Relaxed structures: HfZr2S6

Shear strain was applied to HfZr2S6 between [1-100] and [11-20]. The strain is the decrease of the right angle between them, in hundredths of a radian. Only the atoms relaxed in the strained cells.

HfZr2S6 (P-3m1), +0.75% shear strain between [1-100] and [11-20], relaxed in r2SCAN+D3(BJ) (VASP):
{"group": "P-1", "cell": {"a": 3.641, "b": 3.653, "c": 17.543, "alpha": 90.0, "beta": 90.0, "gamma": 119.68}, "sites": [["Hf", "1a", 0, 0, 0], ["S", "2i", 0.3332, 0.6654, 0.7493], ["S", "2i", 0.3333, 0.6658, 0.0809], ["S", "2i", 0.3334, 0.6661, 0.4159], ["Zr", "2i", 0.0001, 0.0003, 0.3333]]}

HfZr2S6 (P-3m1), +0.75% shear strain between [1-100] and [11-20], relaxed in rev-vdW-DF2 (VASP):
{"group": "P-1", "cell": {"a": 3.627, "b": 3.639, "c": 17.425, "alpha": 90.0, "beta": 90.0, "gamma": 119.68}, "sites": [["Hf", "1a", 0, 0, 0], ["S", "2i", 0.3333, 0.6657, 0.751], ["S", "2i", 0.3333, 0.6658, 0.0827], ["S", "2i", 0.3334, 0.6657, 0.4174], ["Zr", "2i", 0, 0.0001, 0.3332]]}

HfZr2S6 (P-3m1), +1.5% shear strain between [1-100] and [11-20], relaxed in r2SCAN+D3(BJ) (VASP):
{"group": "P-1", "cell": {"a": 3.629, "b": 3.653, "c": 17.543, "alpha": 90.0, "beta": 90.0, "gamma": 119.35}, "sites": [["Hf", "1a", 0, 0, 0], ["S", "2i", 0.3333, 0.6645, 0.7493], ["S", "2i", 0.3334, 0.665, 0.0809], ["S", "2i", 0.3334, 0.6651, 0.4159], ["Zr", "2i", 0, 0.0003, 0.3333]]}

HfZr2S6 (P-3m1), +1.5% shear strain between [1-100] and [11-20], relaxed in rev-vdW-DF2 (VASP):
{"group": "P-1", "cell": {"a": 3.616, "b": 3.639, "c": 17.425, "alpha": 90.0, "beta": 90.0, "gamma": 119.35}, "sites": [["Hf", "1a", 0, 0, 0], ["S", "2i", 0.3334, 0.6646, 0.751], ["S", "2i", 0.3334, 0.6648, 0.0827], ["S", "2i", 0.3334, 0.6648, 0.4174], ["Zr", "2i", 0, 0.0001, 0.3332]]}

HfZr2S6 (P-3m1), +2.25% shear strain between [1-100] and [11-20], relaxed in r2SCAN+D3(BJ) (VASP):
{"group": "P-1", "cell": {"a": 3.617, "b": 3.653, "c": 17.543, "alpha": 90.0, "beta": 90.0, "gamma": 119.03}, "sites": [["Hf", "1a", 0, 0, 0], ["S", "2i", 0.3334, 0.6643, 0.4159], ["S", "2i", 0.3334, 0.6642, 0.0809], ["S", "2i", 0.3335, 0.6635, 0.7493], ["Zr", "2i", 0.0001, 0.9997, 0.6667]]}

HfZr2S6 (P-3m1), +2.25% shear strain between [1-100] and [11-20], relaxed in rev-vdW-DF2 (VASP):
{"group": "P-1", "cell": {"a": 3.604, "b": 3.639, "c": 17.425, "alpha": 90.0, "beta": 90.0, "gamma": 119.03}, "sites": [["Hf", "1a", 0, 0, 0], ["S", "2i", 0.3334, 0.6636, 0.751], ["S", "2i", 0.3334, 0.6639, 0.0827], ["S", "2i", 0.3335, 0.6639, 0.4174], ["Zr", "2i", 0, 0.0002, 0.3332]]}
